Magnetic moments of Li3Ag2CrF8 (R-3m)

The starting structure is that of Li5CuF8 (R-3m), with Cu replaced by Cr, and the Li on one of its sites replaced by Ag.

VASP relaxed the atoms and the lattice in PBE+U, with PBE PAW potentials (Li_sv, F, Cr_pv, Ag), a 520 eV cutoff, Gaussian smearing of 0.05 eV, U = 3.7 eV on Cr d and 5×5×5 k-points along the computed cell's own vectors. r2SCAN was run once at that geometry, with no U, from the same starting spins. Its potential for Cr has the 3p shell in the core. The spins are collinear and spin–orbit coupling is left out, so no moment has an orbital part. An atom's moment is the part within a sphere round it, so the atoms' moments needn't add up to the cell's. In a test, such moments on V to Ni lay typically 0.2 to 0.4 μB from measured ordered moments. In a test, a search of spin orders like the one below ended with antiparallel spins for three in four known antiferromagnets, and with parallel ones for seven in eight ferromagnets.

Computing times, on virtual CPUs of a shared Intel Xeon server
Method | k-points | Work | Runs | Total CPU time
PBE+U (VASP) | 5×5×5 | 1 cell of 14 atoms, relaxed | 7 | 5.2 h
r2SCAN (VASP) | 5×5×5 | 1 cell of 14 atoms, fixed geometry | 1 | 76 min
A total includes any relaxation, mostly from another method's geometry, and further runs for band edges, spin states, other properties or references, whose cells and meshes can differ.

A machine-learned potential finds that the relaxed structure, once disturbed, distorts and gains about 9 meV per atom or more. The PBE+U formation energy is against the pure elements, each relaxed by the same method but with no U on Cr. It includes the fitted corrections of Wang et al. (2021) that the Materials Project uses: −0.462 eV for each F and −1.999 eV for each Cr. In a test on known compounds, such values lay typically 0.05 eV per atom from measured enthalpies, and over 0.18 in one case of ten. It doesn't show whether the crystal is stable against other compounds.

The crystal is trigonal (R-3m). Its 14-atom cell in extended XYZ format, in Å:
14
Lattice="3.1274 1.8056 5.5115 -3.1274 1.8056 5.5115 0 -3.6113 5.5115" pbc="T T T"
Li -1.564 -0.903 5.511
Li 1.564 -0.903 5.511
Li 0 1.806 5.511
F 0 1.519 9.508
F 0 0 11.738
F 1.316 -0.76 9.508
F 1.316 0.76 7.027
F -1.316 -0.76 9.508
F -1.316 0.76 7.027
F 0 0 4.796
F 0 -1.519 7.027
Cr 0 0 8.267
Ag 0 0 13.964
Ag 0 0 2.571

Spin moments in μB, in the same order of atoms:
PBE+U: 0.00 0.00 0.00 0.00 0.00 0.00 0.00 0.00 0.00 0.00 0.00 2.93 0.00 0.00
r2SCAN: 0.00 0.00 0.00 0.01 0.00 0.01 0.01 0.01 0.01 0.00 0.01 2.88 0.00 0.00

Net spin moment of the 14-atom cell: PBE+U gives 3.00 μB, r2SCAN gives 3.00 μB
Formation energy: PBE+U gives −2.565 eV/atom
Volume: PBE+U gives 13.34 Å³ per atom

In PBE+U the state given has parallel spins, and a gap at the computed k-points. Its spins started with sizes of 4 μB on Cr. The crystal was first relaxed from a start with parallel spins, and two other patterns of signs were then tried at that geometry. The first state is the one given. The nearest other had antiparallel spins that cancel, and lay within 1 meV per atom of Cr of it, above or below. So small a difference leaves the true order open. The relaxation kept the symmetry of the atoms and their starting spins. Any distortions of under 0.02 Å were then averaged out.